Relaxed structures from a DFT study of Bi on Zr's site in ZrSiO4 (I41/amd)

They can include metastable forms and reference structures, such as a clean host or a free molecule. Learned potentials proposed many of the starting structures, and made any amorphous part.

A periodic cell (BiO64Si16Zr15, charge +1), relaxed in r2SCAN:
96
Lattice="6.6226 -6.6226 5.988 6.6226 6.6226 5.988 -6.6226 -6.6226 5.988" pbc="T T T"
O -1.22 -1.657 2.669
O 1.221 -1.657 2.671
Si 0 -1.657 3.741
Zr 3.313 1.656 3.742
O 3.325 -2.875 4.165
O 3.325 -0.437 4.165
O 0 -2.877 4.814
O 0 -0.438 4.813
Zr 0 -4.965 5.248
Si 3.307 -1.656 5.226
O -4.535 -4.965 5.663
O -2.093 -4.964 5.664
O 2.094 -4.964 5.663
O 4.535 -4.965 5.661
O 2.093 1.651 5.663
O 4.536 1.652 5.662
O 2.103 -1.657 6.309
O 4.515 -1.656 6.345
Si -3.314 -4.966 6.736
Si 3.314 -4.965 6.736
Zr -0.001 -1.653 6.728
Bi 6.624 -1.659 6.735
Si 3.313 1.652 6.735
Zr 6.625 4.966 6.746
O 6.624 -3.766 7.127
O 6.623 0.453 7.127
O 0.001 -6.188 7.16
O 6.623 -6.176 7.162
O 0.001 -3.742 7.161
O 6.623 2.862 7.164
O -3.315 -6.186 7.809
O 3.315 -6.186 7.808
O -3.314 -3.745 7.811
O 3.314 -3.745 7.81
O 3.314 0.431 7.809
O 3.315 2.872 7.808
Zr -3.315 -8.281 8.219
Zr 3.316 -8.279 8.225
Si 0 -4.966 8.227
Si 6.623 -4.973 8.247
Si 6.623 1.659 8.249
Zr 3.277 -1.656 8.252
O -1.221 -8.278 8.656
O 1.221 -8.278 8.655
O -1.214 -1.657 8.656
O 1.214 -1.657 8.656
O 5.404 -1.656 8.653
O 7.841 -1.655 8.653
O -1.216 -4.967 9.304
O 1.218 -4.967 9.303
O 5.404 -4.955 9.307
O 7.843 -4.956 9.307
O 5.402 1.641 9.306
O 7.844 1.641 9.307
Si 0.001 -8.279 9.711
Zr 3.312 -4.966 9.732
Si 0 -1.656 9.729
Si 6.623 -1.657 9.748
Zr 3.309 1.654 9.731
Zr 9.937 1.654 9.727
O 3.299 -9.5 10.153
O 3.298 -7.058 10.153
O 3.31 -2.873 10.154
O 9.935 -2.872 10.155
O 3.311 -0.44 10.155
O 9.935 -0.44 10.155
O -0.001 -9.499 10.805
O 0.001 -7.061 10.807
O -0.001 -2.87 10.804
O 6.624 -2.878 10.803
O 0 -0.443 10.805
O 6.623 -0.436 10.805
Zr 0.001 -11.625 11.207
Si 3.316 -8.279 11.211
Zr 6.62 -4.972 11.239
Zr 0.001 -4.933 11.206
Si 3.311 -1.657 11.232
Si 9.935 -1.657 11.232
O 2.087 -4.97 11.651
O 4.53 -4.971 11.652
O 2.109 -8.281 12.332
O 4.519 -8.28 12.296
O 2.086 -1.656 12.298
O 4.533 -1.656 12.298
O 8.714 -1.656 12.3
O 11.159 -1.657 12.299
Si 3.31 -4.97 12.724
Zr 6.621 -1.658 12.724
O 6.624 -6.192 13.149
O 6.624 -3.747 13.15
O 3.308 -6.192 13.797
O 3.307 -3.75 13.797
Zr 3.346 -8.278 14.238
Si 6.623 -4.969 14.216
O 5.407 -4.969 15.293
O 7.84 -4.969 15.293

A periodic cell (BiO64Si16Zr15, charge -1), relaxed in r2SCAN:
96
Lattice="6.6226 -6.6226 5.988 6.6226 6.6226 5.988 -6.6226 -6.6226 5.988" pbc="T T T"
O -1.222 -1.66 2.682
O 1.233 -1.661 2.682
Si 0.005 -1.662 3.741
Zr 3.322 1.653 3.743
O 3.299 -2.88 4.154
O 3.301 -0.443 4.155
O 0.004 -2.888 4.801
O 0.006 -0.435 4.801
Si 3.25 -1.662 5.227
Zr 0.004 -4.968 5.251
O -4.52 -4.972 5.657
O -2.086 -4.967 5.67
O 2.097 -4.969 5.67
O 4.531 -4.973 5.657
O 2.096 1.645 5.669
O 4.533 1.651 5.658
O 2.018 -1.661 6.277
O 4.394 -1.663 6.349
Si -3.309 -4.97 6.736
Si 3.32 -4.97 6.737
Zr 0.006 -1.659 6.739
Bi 6.625 -1.663 6.733
Si 3.319 1.646 6.735
Zr 6.629 4.961 6.734
O 6.631 -3.897 7.125
O 6.632 0.577 7.123
O 6.628 -6.27 7.192
O 0.007 -6.189 7.175
O 0.006 -3.752 7.154
O 6.626 2.948 7.195
O -3.312 -6.193 7.802
O 3.323 -6.193 7.802
O -3.303 -3.759 7.817
O 3.314 -3.759 7.816
O 3.314 0.435 7.814
O 3.321 2.869 7.801
Zr -3.312 -8.285 8.216
Zr 3.324 -8.284 8.22
Si 0.006 -4.963 8.235
Si 6.629 -5.042 8.247
Zr 3.316 -1.662 8.229
Si 6.629 1.719 8.248
O -1.223 -8.281 8.615
O 1.235 -8.286 8.615
O -1.215 -1.662 8.662
O 1.227 -1.661 8.662
O 5.345 -1.661 8.804
O 7.91 -1.661 8.804
O 5.41 -4.991 9.318
O 7.848 -4.993 9.318
O -1.223 -4.94 9.291
O 1.234 -4.939 9.291
O 5.407 1.664 9.316
O 7.849 1.669 9.319
Si 0.006 -8.283 9.68
Zr 3.313 -4.968 9.732
Si 0.006 -1.661 9.729
Zr 3.313 1.647 9.73
Zr 9.945 1.645 9.727
Si 6.628 -1.662 9.78
O 3.339 -9.503 10.142
O 3.331 -7.065 10.143
O 3.285 -2.888 10.165
O 9.972 -2.889 10.165
O 3.283 -0.433 10.167
O 9.974 -0.434 10.167
O 0.003 -9.567 10.654
O 0.009 -6.999 10.655
O 0.005 -2.881 10.797
O 6.629 -2.892 10.843
O 0.006 -0.442 10.798
O 6.628 -0.433 10.845
Zr 0.005 -11.595 11.227
Si 3.386 -8.285 11.214
Zr 0.006 -4.97 11.224
Zr 6.625 -4.979 11.244
Si 3.309 -1.661 11.223
Si 9.948 -1.662 11.223
O 2.102 -4.967 11.645
O 4.537 -4.98 11.657
O 2.24 -8.294 12.335
O 4.616 -8.28 12.267
O 2.097 -1.662 12.303
O 4.534 -1.661 12.284
O 8.723 -1.661 12.284
O 11.159 -1.664 12.304
Si 3.314 -4.976 12.723
Zr 6.627 -1.662 12.722
O 6.632 -6.193 13.143
O 6.628 -3.755 13.165
O 3.313 -6.188 13.801
O 3.314 -3.753 13.79
Zr 3.319 -8.282 14.219
Si 6.628 -4.982 14.224
O 5.401 -5.009 15.28
O 7.856 -5.004 15.281

A periodic cell (BiO64Si16Zr15, atomic moments summing to 0.9 μB), relaxed in r2SCAN:
96
Lattice="6.6226 -6.6226 5.988 6.6226 6.6226 5.988 -6.6226 -6.6226 5.988" pbc="T T T"
O -1.223 -1.656 2.675
O 1.224 -1.655 2.676
Si 0 -1.654 3.741
Zr 3.314 1.659 3.742
O 3.308 -2.872 4.159
O 3.308 -0.435 4.159
O 0 -2.877 4.808
O 0 -0.431 4.807
Zr 0.002 -4.961 5.248
Si 3.273 -1.653 5.225
O -4.529 -4.966 5.659
O -2.091 -4.961 5.667
O 2.093 -4.961 5.667
O 4.531 -4.965 5.659
O 2.092 1.653 5.666
O 4.531 1.657 5.66
O 2.057 -1.654 6.294
O 4.446 -1.653 6.348
Si -3.313 -4.963 6.736
Si 3.315 -4.962 6.736
Zr 0 -1.651 6.732
Bi 6.624 -1.658 6.734
Si 3.314 1.654 6.735
Zr 6.624 4.969 6.74
O 6.625 -3.832 7.125
O 6.623 0.523 7.124
O 0.001 -6.181 7.168
O 6.624 -6.22 7.177
O 0.001 -3.743 7.158
O 6.623 2.91 7.176
O -3.315 -6.185 7.805
O 3.316 -6.184 7.805
O -3.31 -3.747 7.813
O 3.311 -3.747 7.813
O 3.311 0.438 7.813
O 3.316 2.876 7.804
Zr -3.315 -8.278 8.218
Zr 3.316 -8.277 8.222
Si 0.001 -4.959 8.233
Si 6.624 -5.005 8.247
Zr 3.293 -1.654 8.244
Si 6.623 1.695 8.247
O -1.224 -8.275 8.633
O 1.225 -8.274 8.633
O -1.216 -1.654 8.658
O 1.217 -1.653 8.658
O 5.371 -1.654 8.734
O 7.875 -1.654 8.734
O 5.404 -4.969 9.312
O 7.843 -4.97 9.313
O -1.223 -4.948 9.298
O 1.224 -4.947 9.298
O 5.402 1.662 9.311
O 7.843 1.663 9.312
Si 0.001 -8.276 9.695
Zr 3.312 -4.963 9.732
Si 0 -1.653 9.729
Zr 3.308 1.656 9.73
Zr 9.937 1.656 9.729
Si 6.623 -1.655 9.767
O 3.316 -9.496 10.147
O 3.316 -7.056 10.147
O 3.294 -2.875 10.16
O 9.953 -2.876 10.16
O 3.296 -0.432 10.161
O 9.951 -0.432 10.161
O 0.001 -9.529 10.725
O 0.001 -7.022 10.726
O 0 -2.87 10.8
O 6.623 -2.879 10.827
O 0 -0.438 10.801
O 6.623 -0.429 10.827
Zr 0.001 -11.605 11.215
Si 3.351 -8.276 11.212
Zr 6.621 -4.969 11.24
Zr 0.001 -4.945 11.213
Si 3.306 -1.654 11.228
Si 9.94 -1.654 11.227
O 2.092 -4.965 11.648
O 4.531 -4.969 11.655
O 2.178 -8.277 12.335
O 4.567 -8.277 12.282
O 2.089 -1.654 12.301
O 4.53 -1.654 12.29
O 8.717 -1.654 12.291
O 11.156 -1.654 12.301
Si 3.309 -4.968 12.724
Zr 6.623 -1.655 12.724
O 6.624 -6.187 13.146
O 6.624 -3.747 13.158
O 3.311 -6.184 13.8
O 3.307 -3.747 13.793
Zr 3.33 -8.276 14.232
Si 6.623 -4.971 14.22
O 5.401 -4.983 15.287
O 7.846 -4.983 15.287

A periodic cell (BiO168Si42Zr41, charge +1), relaxed in r2SCAN:
252
Lattice="-13.2452 0 5.988 -6.6226 -13.2452 0 3.3113 3.3113 14.9701" pbc="T T T"
O -4.508 -8.278 0.359
Si -3.315 -4.97 0.748
O -6.622 -10.394 1.139
O -6.622 -12.798 1.171
O -9.932 -12.806 1.822
O -3.314 -6.191 1.823
O -3.313 -3.75 1.821
Zr -3.311 -1.655 2.244
Si -6.622 -11.599 2.262
Si -6.624 -4.957 2.261
O -7.844 -8.278 2.673
O -5.401 -8.278 2.673
O -5.404 -1.657 2.667
O -1.218 -1.653 2.667
O -12.026 -11.585 3.32
O -7.844 -11.578 3.319
O -7.845 -4.979 3.318
O -5.402 -4.979 3.318
Zr -9.939 -11.594 3.745
Zr -9.941 -4.962 3.744
Zr -3.305 -4.962 3.743
Si -6.622 -1.656 3.742
Si -6.622 -8.278 3.767
O -9.932 -9.495 4.169
O -9.934 -7.062 4.169
O -3.31 -7.062 4.169
O -9.932 -2.876 4.167
O -3.312 -2.874 4.164
O -3.311 -0.436 4.165
O -13.255 -9.499 4.819
O -6.622 -9.501 4.821
O -13.255 -7.063 4.818
O -6.622 -7.056 4.821
O -6.623 -2.878 4.812
O -6.623 -0.437 4.814
O 0 -0.433 4.811
Zr -13.246 -11.593 5.243
Si -9.931 -8.278 5.247
Zr -13.248 -4.972 5.241
Zr -6.624 -4.961 5.249
Si -9.934 -1.657 5.24
Si -3.312 -1.655 5.239
Zr -6.621 -11.596 5.251
O -17.78 -11.589 5.663
O -15.34 -11.588 5.663
O -11.154 -11.586 5.664
O -8.715 -11.588 5.663
O -11.156 -4.97 5.664
O -8.716 -4.968 5.663
O -4.531 -4.967 5.661
O -2.091 -4.967 5.661
O -15.35 -8.279 6.314
O -11.153 -8.279 6.314
O -8.709 -8.277 6.314
O -4.531 -8.279 6.313
O -11.156 -1.656 6.311
O -8.715 -1.656 6.313
O -4.532 -1.656 6.31
O -2.092 -1.654 6.31
Si -16.559 -11.588 6.737
Si -9.934 -11.587 6.737
Zr -13.233 -8.281 6.737
Si -9.935 -4.968 6.737
Si -3.311 -4.967 6.733
Zr -13.244 -1.671 6.741
Zr -6.623 -1.653 6.738
Zr -6.62 -8.279 6.752
O -13.246 -10.368 7.162
O -6.622 -10.371 7.164
O -13.247 -6.191 7.162
O -6.623 -6.185 7.162
O -13.247 -3.752 7.162
O -6.625 -3.746 7.16
O -6.623 0.438 7.16
O 0.001 0.436 7.161
O -16.557 -10.366 7.81
O -9.931 -10.367 7.809
O -9.933 -6.187 7.809
O -3.312 -6.187 7.806
O -9.936 -3.747 7.808
O -3.312 -3.748 7.806
O -9.936 0.438 7.81
O -3.311 0.438 7.808
Si -13.244 -11.589 8.234
Zr -9.928 -8.277 8.239
Zr -3.306 -8.281 8.234
Si -13.245 -4.972 8.235
Si -6.625 -4.965 8.233
Zr -9.932 -1.656 8.233
Zr -3.312 -1.652 8.229
Si 0.001 1.654 8.237
Zr -16.515 -8.279 8.258
O -14.45 -8.279 8.66
O -12.018 -8.277 8.657
O -7.837 -8.278 8.661
O -5.4 -8.278 8.661
O -12.027 -1.653 8.655
O -7.842 -1.653 8.657
O -5.403 -1.655 8.656
O -1.221 -1.656 8.656
O -18.645 -11.578 9.307
O -14.464 -11.587 9.306
O -12.024 -11.588 9.306
O -14.465 -4.97 9.306
O -12.026 -4.968 9.306
O -7.844 -4.966 9.306
O -5.405 -4.965 9.304
O -1.219 1.655 9.308
O 1.222 1.654 9.307
Zr -16.549 -11.595 9.733
Zr -9.933 -11.586 9.728
Si -13.229 -8.278 9.736
Si -6.618 -8.278 9.735
Zr -9.937 -4.965 9.729
Zr -3.314 -4.966 9.714
Si -13.245 -1.655 9.73
Si -6.622 -1.653 9.729
Si -0.001 -1.656 9.729
O -16.555 -9.495 10.157
O -9.93 -9.495 10.156
O -9.93 -7.056 10.156
O -3.31 -7.056 10.154
O -9.934 -2.875 10.154
O -3.313 -2.878 10.152
O -9.935 -0.436 10.155
O -3.312 -0.433 10.151
O -13.238 -9.497 10.806
O -6.618 -9.498 10.806
O -13.239 -7.057 10.804
O -6.619 -7.058 10.806
O -13.245 -2.874 10.802
O -6.622 -2.873 10.803
O -6.621 -0.434 10.803
O -0.001 -0.437 10.804
Si -16.554 -8.278 11.235
Si -9.931 -8.275 11.229
Si -3.31 -8.279 11.22
Zr -13.243 -4.965 11.227
Zr -6.63 -4.965 11.217
Si -9.935 -1.656 11.227
Si -3.312 -1.654 11.218
Zr -6.62 1.657 11.228
Zr 0.001 1.654 11.226
O -4.536 -4.966 11.645
O -2.092 -4.967 11.646
O -17.774 -11.59 11.652
O -15.335 -11.589 11.652
O -11.152 -4.965 11.652
O -8.711 -4.964 11.655
O 2.092 1.649 11.651
O -4.529 1.663 11.652
O -2.089 1.663 11.652
O -15.333 -8.278 12.303
O -11.149 -8.274 12.303
O -8.711 -8.274 12.302
O -4.527 -8.279 12.299
O -11.154 -1.655 12.301
O -8.715 -1.656 12.3
O -4.529 -1.654 12.297
O -2.096 -1.654 12.297
Zr -13.24 -8.279 12.727
Zr -6.626 -8.285 12.725
Si -9.934 -4.964 12.723
Si -3.314 -4.967 12.701
Zr -13.245 -1.657 12.725
Zr -6.628 -1.648 12.722
Zr 0.003 -1.65 12.722
Si -9.931 1.655 12.725
Si -3.309 1.673 12.721
O -13.245 -6.187 13.147
O -6.611 -6.188 13.149
O -13.245 -3.746 13.147
O -6.611 -3.744 13.148
O -6.619 0.437 13.149
O -13.243 -10.369 13.151
O -6.619 -10.371 13.151
O -0.002 0.436 13.15
O -16.555 -10.37 13.797
O -9.931 -10.361 13.8
O -9.93 -6.181 13.8
O -3.312 -6.188 13.794
O -9.931 -3.747 13.8
O -3.312 -3.745 13.794
O -9.93 0.436 13.798
O -3.31 0.452 13.796
Zr -9.932 -8.272 14.222
Zr -3.311 -8.321 14.198
Si -13.247 -4.967 14.217
Si -6.633 -4.966 14.206
Zr -9.935 -1.654 14.222
Zr -3.312 -1.612 14.197
Si -6.62 1.656 14.223
Si 0.001 1.655 14.223
O -14.463 -8.278 14.647
O -12.023 -8.276 14.648
O -7.839 -8.273 14.647
O -5.399 -8.277 14.646
O -12.026 -1.656 14.647
O -7.84 -1.66 14.645
O -5.4 -1.657 14.644
O -1.224 -1.657 14.644
O -14.465 -4.967 15.291
O -12.028 -4.967 15.292
O -7.831 -4.966 15.297
O -5.428 -4.967 15.328
O -7.839 1.654 15.296
O -5.399 1.654 15.294
O -1.22 1.656 15.295
O 1.221 1.654 15.295
Si -13.243 -8.279 15.719
Si -6.62 -8.275 15.72
Zr -9.947 -4.965 15.713
Bi -3.312 -4.966 15.718
Si -6.621 -1.659 15.718
Zr -9.932 1.651 15.716
Zr -3.31 1.671 15.722
O -16.554 -9.5 16.141
O -9.932 -9.493 16.145
O -9.933 -7.053 16.145
O -9.934 -2.88 16.144
O -3.312 -2.851 16.108
O -9.933 -0.44 16.143
O -3.311 -0.447 16.141
O -13.243 -9.499 16.792
O -13.246 -7.059 16.793
O -6.621 -7.054 16.794
O -13.248 -2.876 16.791
O -6.622 -2.88 16.792
O -6.621 -0.44 16.792
Si -9.934 -8.273 17.217
Zr -13.248 -4.967 17.205
Zr -6.665 -4.967 17.24
Si -9.935 -1.659 17.215
Zr -6.622 1.653 17.214
O -11.165 -4.968 17.642
O -8.731 -4.968 17.643
O -8.713 1.648 17.64
O -4.529 1.652 17.637
O -15.339 -8.28 18.287
O -11.153 -8.276 18.289
O -11.155 -1.66 18.288
O -8.716 -1.662 18.289
Zr -13.24 -8.286 18.712
Si -9.95 -4.97 18.717
Si -9.933 1.639 18.709
O -13.26 -6.189 19.137
O -13.261 -3.746 19.137
O -6.624 2.873 19.137
O -9.935 0.427 19.787
O -9.934 2.859 19.784
Si -13.238 -4.967 20.194
O -12.029 -1.661 20.633

A periodic cell (BiO168Si42Zr41, charge -1), relaxed in r2SCAN:
252
Lattice="-13.2452 0 5.988 -6.6226 -13.2452 0 3.3113 3.3113 14.9701" pbc="T T T"
O -4.369 -8.282 0.368
Si -3.311 -4.966 0.75
O -6.623 -10.535 1.134
O -6.623 -12.922 1.209
O -9.926 -12.813 1.817
O -3.3 -6.176 1.835
O -3.318 -3.744 1.82
Zr -3.311 -1.655 2.246
Si -6.622 -11.684 2.254
Si -6.623 -4.873 2.254
O -1.226 -1.691 2.68
O -5.396 -1.619 2.68
O -7.905 -8.279 2.819
O -5.33 -8.28 2.819
O -12.027 -11.593 3.319
O -7.84 -11.627 3.331
O -7.842 -4.929 3.33
O -5.405 -4.929 3.331
Zr -9.934 -11.588 3.744
Zr -9.937 -4.968 3.743
Zr -3.312 -4.969 3.745
Si -6.62 -1.635 3.745
Si -6.618 -8.279 3.791
O -9.963 -9.51 4.185
O -9.963 -7.046 4.186
O -3.27 -7.047 4.19
O -9.932 -2.874 4.164
O -3.315 -2.876 4.172
O -3.307 -0.437 4.17
O -13.213 -9.503 4.808
O -13.213 -7.056 4.808
O -6.62 -2.857 4.816
O -0.004 -0.454 4.817
O -6.621 -0.424 4.827
O -6.616 -9.507 4.86
O -6.617 -7.05 4.86
Zr -13.243 -11.583 5.245
Zr -6.622 -11.597 5.245
Si -9.927 -8.279 5.239
Zr -13.244 -4.98 5.238
Zr -6.627 -4.96 5.243
Si -9.933 -1.659 5.239
Si -3.312 -1.656 5.241
O -17.765 -11.603 5.654
O -15.331 -11.586 5.671
O -11.154 -11.598 5.668
O -8.712 -11.588 5.67
O -11.156 -4.957 5.668
O -8.717 -4.965 5.669
O -4.534 -4.967 5.67
O -2.093 -4.959 5.672
O -15.228 -8.278 6.278
O -11.134 -8.28 6.327
O -8.706 -8.279 6.312
O -4.518 -8.279 6.316
O -11.152 -1.671 6.312
O -8.714 -1.656 6.312
O -4.531 -1.654 6.315
O -2.094 -1.659 6.316
Si -16.555 -11.591 6.738
Si -9.933 -11.59 6.737
Zr -13.211 -8.284 6.744
Zr -6.615 -8.28 6.745
Si -9.937 -4.966 6.738
Si -3.315 -4.965 6.74
Zr -13.246 -1.693 6.731
Zr -6.626 -1.649 6.737
O -13.231 -10.374 7.167
O -6.62 -10.375 7.176
O -13.234 -6.199 7.166
O -6.63 -6.183 7.173
O -13.249 -3.769 7.16
O -6.632 -3.743 7.158
O -6.623 0.434 7.168
O 0.001 0.431 7.162
O -16.543 -10.383 7.824
O -9.931 -10.372 7.812
O -9.934 -6.186 7.81
O -3.315 -6.187 7.81
O -9.934 -3.749 7.813
O -3.318 -3.745 7.81
O -9.938 0.428 7.805
O -3.31 0.437 7.808
Si -13.242 -11.592 8.238
Zr -16.542 -8.28 8.24
Zr -9.926 -8.278 8.233
Zr -3.305 -8.282 8.234
Si -13.247 -4.981 8.236
Si -6.633 -4.96 8.233
Zr -9.939 -1.657 8.234
Zr -3.314 -1.652 8.237
Si 0.002 1.648 8.238
O -14.449 -8.284 8.66
O -12.01 -8.283 8.674
O -7.839 -8.278 8.659
O -5.399 -8.281 8.66
O -12.022 -1.692 8.67
O -7.846 -1.657 8.658
O -5.406 -1.653 8.658
O -1.221 -1.654 8.658
O -18.648 -11.629 9.318
O -14.46 -11.594 9.311
O -12.022 -11.591 9.309
O -14.464 -4.97 9.311
O -12.028 -4.974 9.307
O -7.849 -4.96 9.309
O -5.411 -4.958 9.296
O -1.219 1.646 9.308
O 1.222 1.649 9.308
Zr -16.553 -11.59 9.733
Zr -9.933 -11.587 9.73
Si -13.238 -8.283 9.736
Si -6.62 -8.281 9.73
Zr -9.941 -4.966 9.732
Zr -3.319 -4.966 9.724
Si -13.248 -1.675 9.733
Si -6.627 -1.652 9.73
Si -0.001 -1.655 9.73
O -3.313 -0.429 10.145
O -16.514 -9.512 10.178
O -9.924 -9.496 10.155
O -9.927 -7.058 10.154
O -3.313 -7.068 10.153
O -9.932 -2.877 10.159
O -3.314 -2.866 10.155
O -9.931 -0.439 10.153
O -13.241 -9.502 10.809
O -6.629 -9.503 10.797
O -13.243 -7.063 10.807
O -6.62 -7.059 10.797
O -13.248 -2.887 10.813
O -6.625 -2.871 10.8
O -6.631 -0.432 10.8
O 0.008 -0.434 10.8
Si -16.541 -8.279 11.232
Si -9.93 -8.277 11.226
Si -3.311 -8.29 11.225
Zr -13.251 -4.972 11.228
Zr -6.633 -4.964 11.223
Si -9.934 -1.655 11.228
Si -3.313 -1.643 11.227
Zr -6.623 1.653 11.23
Zr 0.002 1.653 11.229
O -11.167 -4.967 11.642
O -4.544 -4.967 11.609
O -2.09 -4.967 11.609
O -2.091 1.661 11.649
O 2.094 1.654 11.649
O -17.774 -11.594 11.656
O -15.333 -11.6 11.657
O -8.733 -4.965 11.652
O -4.53 1.662 11.65
O -15.327 -8.278 12.315
O -11.152 -8.278 12.294
O -8.713 -8.274 12.3
O -4.543 -8.32 12.279
O -11.156 -1.65 12.298
O -8.717 -1.652 12.303
O -4.544 -1.614 12.282
O -2.081 -1.615 12.281
Zr -13.239 -8.281 12.727
Zr -6.621 -8.28 12.722
Si -9.955 -4.963 12.722
Si -3.317 -4.967 12.68
Zr -13.246 -1.66 12.725
Zr -6.622 -1.653 12.724
Zr -0.002 -1.655 12.725
Si -9.931 1.65 12.725
Si -3.31 1.666 12.723
O -6.626 -10.373 13.145
O -13.248 -6.189 13.148
O -6.659 -6.185 13.135
O -13.248 -3.749 13.149
O -6.658 -3.747 13.135
O -6.625 0.44 13.149
O 0.004 0.439 13.145
O -13.245 -10.369 13.151
O -3.316 -6.256 13.65
O -3.314 -3.677 13.65
O -16.554 -10.374 13.795
O -9.933 -10.352 13.786
O -9.972 -6.187 13.787
O -9.973 -3.739 13.786
O -9.934 0.433 13.8
O -3.31 0.454 13.798
Zr -9.933 -8.263 14.219
Zr -3.311 -8.291 14.218
Si -13.257 -4.969 14.218
Si -6.713 -4.966 14.211
Zr -9.936 -1.658 14.223
Zr -3.312 -1.641 14.218
Si -6.622 1.657 14.223
Si 0 1.656 14.22
O -14.461 -8.281 14.65
O -12.025 -8.277 14.644
O -7.847 -8.272 14.65
O -5.415 -8.292 14.632
O -12.029 -1.654 14.644
O -5.415 -1.641 14.634
O -1.209 -1.64 14.635
O -7.849 -1.658 14.651
O -14.478 -4.968 15.281
O -12.047 -4.967 15.299
O -7.952 -4.964 15.252
O -5.564 -4.967 15.331
O 1.219 1.642 15.292
O -7.842 1.656 15.293
O -5.403 1.669 15.293
O -1.218 1.669 15.292
Si -13.241 -8.279 15.721
Si -6.623 -8.279 15.719
Zr -9.966 -4.96 15.725
Bi -3.31 -4.967 15.72
Si -6.624 -1.653 15.719
Zr -9.931 1.651 15.717
Zr -3.31 1.693 15.713
O -16.555 -9.504 16.131
O -9.936 -9.476 16.14
O -9.946 -7.049 16.146
O -9.947 -2.869 16.143
O -3.311 -2.71 16.104
O -9.937 -0.434 16.145
O -3.312 -0.323 16.18
O -13.236 -9.499 16.79
O -13.246 -7.059 16.789
O -6.634 -7.069 16.802
O -13.25 -2.874 16.788
O -6.633 -2.863 16.802
O -6.618 -0.428 16.786
Si -9.936 -8.265 17.22
Zr -13.249 -4.966 17.215
Zr -6.628 -4.966 17.217
Si -9.937 -1.652 17.217
Zr -6.616 1.657 17.216
O -8.716 -4.965 17.63
O -8.711 1.653 17.637
O -11.153 -4.964 17.652
O -4.533 1.692 17.65
O -15.326 -8.316 18.269
O -11.153 -8.274 18.294
O -11.155 -1.656 18.29
O -8.716 -1.649 18.286
Zr -13.246 -8.28 18.714
Si -9.921 -4.967 18.713
Si -9.931 1.648 18.71
O -13.215 -6.186 19.128
O -13.218 -3.748 19.129
O -6.623 2.873 19.139
O -9.933 0.422 19.775
O -9.932 2.859 19.786
Si -13.156 -4.968 20.204
O -12.02 -1.662 20.64
